Relaxed structures: CdNbPt2

In CdNbPt2, every Pt atom was replaced by Ni, Pd, Ir or Au. Each began in the structure of CdNbPt2, and the atoms and the lattice relaxed within its symmetry.

CdNbPt2 (P4/mmm), relaxed in optB86b-vdW (VASP):
{"group": "P4/mmm", "cell": {"a": 2.88, "c": 8.041}, "sites": [["Cd", "1a", 0, 0, 0], ["Nb", "1b", 0, 0, 0.5], ["Pt", "2h", 0.5, 0.5, 0.2622]]}

CdNbPt2 (P4/mmm), relaxed in BEEF-vdW (VASP):
{"group": "P4/mmm", "cell": {"a": 2.917, "c": 8.146}, "sites": [["Cd", "1a", 0, 0, 0], ["Nb", "1b", 0, 0, 0.5], ["Pt", "2h", 0.5, 0.5, 0.2646]]}

CdNbPt2 (P4/mmm), relaxed in r2SCAN+rVV10 (our DFT code):
{"group": "P4/mmm", "cell": {"a": 2.869, "c": 7.983}, "sites": [["Cd", "1a", 0, 0, 0], ["Nb", "1b", 0, 0, 0.5], ["Pt", "2h", 0.5, 0.5, 0.2599]]}

CdNbPt2 (P4/mmm), relaxed in M06-SX (VASP):
{"group": "P4/mmm", "cell": {"a": 2.881, "c": 8.08}, "sites": [["Cd", "1a", 0, 0, 0], ["Nb", "1b", 0, 0, 0.5], ["Pt", "2h", 0.5, 0.5, 0.2629]]}

CdNbPt2 (P4/mmm), relaxed in vdW-DF-C09 (SIESTA):
{"group": "P4/mmm", "cell": {"a": 2.865, "c": 7.995}, "sites": [["Cd", "1a", 0, 0, 0], ["Nb", "1b", 0, 0, 0.5], ["Pt", "2h", 0.5, 0.5, 0.262]]}

CdNbNi2 (P4/mmm), relaxed in PBEsol (our DFT code):
{"group": "P4/mmm", "cell": {"a": 2.813, "c": 7.153}, "sites": [["Cd", "1a", 0, 0, 0], ["Nb", "1b", 0, 0, 0.5], ["Ni", "2h", 0.5, 0.5, 0.2574]]}

CdNbNi2 (P4/mmm), relaxed in BEEF-vdW (VASP):
{"group": "P4/mmm", "cell": {"a": 2.88, "c": 7.288}, "sites": [["Cd", "1a", 0, 0, 0], ["Nb", "1b", 0, 0, 0.5], ["Ni", "2h", 0.5, 0.5, 0.2618]]}

CdNbNi2 (P4/mmm), relaxed in r2SCAN+rVV10 (our DFT code):
{"group": "P4/mmm", "cell": {"a": 2.822, "c": 7.151}, "sites": [["Cd", "1a", 0, 0, 0], ["Nb", "1b", 0, 0, 0.5], ["Ni", "2h", 0.5, 0.5, 0.2565]]}

CdNbNi2 (P4/mmm), relaxed in HSE06 (our DFT code):
{"group": "P4/mmm", "cell": {"a": 2.795, "c": 7.363}, "sites": [["Cd", "1a", 0, 0, 0], ["Nb", "1b", 0, 0, 0.5], ["Ni", "2h", 0.5, 0.5, 0.2575]]}

CdNbNi2 (P4/mmm), relaxed in vdW-DF-C09 (SIESTA):
{"group": "P4/mmm", "cell": {"a": 2.826, "c": 7.148}, "sites": [["Cd", "1a", 0, 0, 0], ["Nb", "1b", 0, 0, 0.5], ["Ni", "2h", 0.5, 0.5, 0.2585]]}

CdNbPd2 (P4/mmm), relaxed in PBEsol (our DFT code):
{"group": "P4/mmm", "cell": {"a": 2.855, "c": 7.904}, "sites": [["Cd", "1a", 0, 0, 0], ["Nb", "1b", 0, 0, 0.5], ["Pd", "2h", 0.5, 0.5, 0.2557]]}

CdNbPd2 (P4/mmm), relaxed in BEEF-vdW (VASP):
{"group": "P4/mmm", "cell": {"a": 2.918, "c": 8.113}, "sites": [["Cd", "1a", 0, 0, 0], ["Nb", "1b", 0, 0, 0.5], ["Pd", "2h", 0.5, 0.5, 0.2591]]}

CdNbPd2 (P4/mmm), relaxed in r2SCAN+rVV10 (our DFT code):
{"group": "P4/mmm", "cell": {"a": 2.867, "c": 7.922}, "sites": [["Cd", "1a", 0, 0, 0], ["Nb", "1b", 0, 0, 0.5], ["Pd", "2h", 0.5, 0.5, 0.2545]]}

CdNbPd2 (P4/mmm), relaxed in HSE06 (our DFT code):
{"group": "P4/mmm", "cell": {"a": 2.882, "c": 7.932}, "sites": [["Cd", "1a", 0, 0, 0], ["Nb", "1b", 0, 0, 0.5], ["Pd", "2h", 0.5, 0.5, 0.2563]]}

CdNbPd2 (P4/mmm), relaxed in vdW-DF-C09 (SIESTA):
{"group": "P4/mmm", "cell": {"a": 2.861, "c": 7.901}, "sites": [["Cd", "1a", 0, 0, 0], ["Nb", "1b", 0, 0, 0.5], ["Pd", "2h", 0.5, 0.5, 0.2563]]}

CdNbIr2 (P4/mmm), relaxed in PBEsol (our DFT code):
{"group": "P4/mmm", "cell": {"a": 2.926, "c": 7.503}, "sites": [["Cd", "1a", 0, 0, 0], ["Ir", "2h", 0.5, 0.5, 0.2667], ["Nb", "1b", 0, 0, 0.5]]}

CdNbIr2 (P4/mmm), relaxed in BEEF-vdW (VASP):
{"group": "P4/mmm", "cell": {"a": 2.996, "c": 7.584}, "sites": [["Cd", "1a", 0, 0, 0], ["Ir", "2h", 0.5, 0.5, 0.2723], ["Nb", "1b", 0, 0, 0.5]]}

CdNbIr2 (P4/mmm), relaxed in r2SCAN+rVV10 (our DFT code):
{"group": "P4/mmm", "cell": {"a": 2.958, "c": 7.423}, "sites": [["Cd", "1a", 0, 0, 0], ["Ir", "2h", 0.5, 0.5, 0.2678], ["Nb", "1b", 0, 0, 0.5]]}

CdNbIr2 (P4/mmm), relaxed in HSE06 (our DFT code):
{"group": "P4/mmm", "cell": {"a": 2.962, "c": 7.449}, "sites": [["Cd", "1a", 0, 0, 0], ["Ir", "2h", 0.5, 0.5, 0.2713], ["Nb", "1b", 0, 0, 0.5]]}

CdNbIr2 (P4/mmm), relaxed in vdW-DF-C09 (SIESTA):
{"group": "P4/mmm", "cell": {"a": 2.947, "c": 7.472}, "sites": [["Cd", "1a", 0, 0, 0], ["Ir", "2h", 0.5, 0.5, 0.2681], ["Nb", "1b", 0, 0, 0.5]]}

CdNbAu2 (P4/mmm), relaxed in PBEsol (our DFT code):
{"group": "P4/mmm", "cell": {"a": 2.939, "c": 8.141}, "sites": [["Au", "2h", 0.5, 0.5, 0.2599], ["Cd", "1a", 0, 0, 0], ["Nb", "1b", 0, 0, 0.5]]}

CdNbAu2 (P4/mmm), relaxed in optB86b-vdW (VASP):
{"group": "P4/mmm", "cell": {"a": 2.966, "c": 8.195}, "sites": [["Au", "2h", 0.5, 0.5, 0.2613], ["Cd", "1a", 0, 0, 0], ["Nb", "1b", 0, 0, 0.5]]}

CdNbAu2 (P4/mmm), relaxed in BEEF-vdW (VASP):
{"group": "P4/mmm", "cell": {"a": 3.008, "c": 8.378}, "sites": [["Au", "2h", 0.5, 0.5, 0.2637], ["Cd", "1a", 0, 0, 0], ["Nb", "1b", 0, 0, 0.5]]}

CdNbAu2 (P4/mmm), relaxed in r2SCAN+rVV10 (our DFT code):
{"group": "P4/mmm", "cell": {"a": 2.954, "c": 8.148}, "sites": [["Au", "2h", 0.5, 0.5, 0.2586], ["Cd", "1a", 0, 0, 0], ["Nb", "1b", 0, 0, 0.5]]}

CdNbAu2 (P4/mmm), relaxed in HSE06 (our DFT code):
{"group": "P4/mmm", "cell": {"a": 2.972, "c": 8.176}, "sites": [["Au", "2h", 0.5, 0.5, 0.2605], ["Cd", "1a", 0, 0, 0], ["Nb", "1b", 0, 0, 0.5]]}

CdNbAu2 (P4/mmm), relaxed in vdW-DF-C09 (SIESTA):
{"group": "P4/mmm", "cell": {"a": 2.965, "c": 8.083}, "sites": [["Au", "2h", 0.5, 0.5, 0.2606], ["Cd", "1a", 0, 0, 0], ["Nb", "1b", 0, 0, 0.5]]}

CdNbNi2 (P4/mmm), held on the lattice of CdNbPt2, relaxed in r2SCAN (our DFT code):
{"group": "P4/mmm", "cell": {"a": 2.88, "c": 8.017}, "sites": [["Cd", "1a", 0, 0, 0], ["Nb", "1b", 0, 0, 0.5], ["Ni", "2h", 0.5, 0.5, 0.2726]]}

CdNbNi2 (P4/mmm), held on the lattice of CdNbPt2, relaxed in PBEsol (our DFT code):
{"group": "P4/mmm", "cell": {"a": 2.857, "c": 7.978}, "sites": [["Cd", "1a", 0, 0, 0], ["Nb", "1b", 0, 0, 0.5], ["Ni", "2h", 0.5, 0.5, 0.2719]]}

CdNbNi2 (P4/mmm), held on the lattice of CdNbPt2, relaxed in BEEF-vdW (VASP):
{"group": "P4/mmm", "cell": {"a": 2.917, "c": 8.147}, "sites": [["Cd", "1a", 0, 0, 0], ["Nb", "1b", 0, 0, 0.5], ["Ni", "2h", 0.5, 0.5, 0.2772]]}

CdNbNi2 (P4/mmm), held on the lattice of CdNbPt2, relaxed in r2SCAN+rVV10 (our DFT code):
{"group": "P4/mmm", "cell": {"a": 2.869, "c": 7.983}, "sites": [["Cd", "1a", 0, 0, 0], ["Nb", "1b", 0, 0, 0.5], ["Ni", "2h", 0.5, 0.5, 0.2706]]}

CdNbNi2 (P4/mmm), held on the lattice of CdNbPt2, relaxed in HSE06 (our DFT code):
{"group": "P4/mmm", "cell": {"a": 2.876, "c": 8.003}, "sites": [["Cd", "1a", 0, 0, 0], ["Nb", "1b", 0, 0, 0.5], ["Ni", "2h", 0.5, 0.5, 0.2721]]}

CdNbNi2 (P4/mmm), held on the lattice of CdNbPt2, relaxed in vdW-DF-C09 (SIESTA):
{"group": "P4/mmm", "cell": {"a": 2.865, "c": 7.996}, "sites": [["Cd", "1a", 0, 0, 0], ["Nb", "1b", 0, 0, 0.5], ["Ni", "2h", 0.5, 0.5, 0.2719]]}
